Relaxed structures: NiAs2

One point defect at a time was put into NiAs2: Ni-on-As antisite; Ni vacancy. The perfect cell has 24 atoms. Its lattice was held, and the atoms relaxed.

A neutral Ni-on-As antisite in NiAs2 (Pa-3), 24-atom cell, relaxed in PBE (VASP):
{"group": "R3", "cell": {"a": 8.197, "c": 20.079}, "sites": [["As", "3a", 0, 0, 0.1882], ["As", "3a", 0, 0, 0.3118], ["As", "3a", 0, 0, 0.7212], ["As", "9b", 0.0038, 0.7562, 0.0581], ["As", "9b", 0.0816, 0.4124, 0.102], ["As", "9b", 0.0863, 0.4148, 0.5965], ["As", "9b", 0.0907, 0.6706, 0.2283], ["Ni", "3a", 0, 0, 0.4971], ["Ni", "3a", 0, 0, 0.8443], ["Ni", "3a", 0, 0, 0.9923], ["Ni", "9b", 0.1678, 0.3365, 0.3336], ["Ni", "9b", 0.1684, 0.8227, 0.8299]]}

A neutral Ni vacancy in NiAs2 (Pa-3), 24-atom cell, relaxed in PBE (VASP):
{"group": "R-3", "cell": {"a": 8.197, "c": 20.079}, "sites": [["As", "6c", 0, 0, 0.1885], ["As", "6c", 0, 0, 0.3112], ["As", "18f", 0.001, 0.2514, 0.9407], ["As", "18f", 0.0042, 0.7511, 0.5629], ["Ni", "3b", 0, 0, 0.5], ["Ni", "9d", 0, 0.5, 0.5], ["Ni", "9e", 0, 0.5, 0]]}
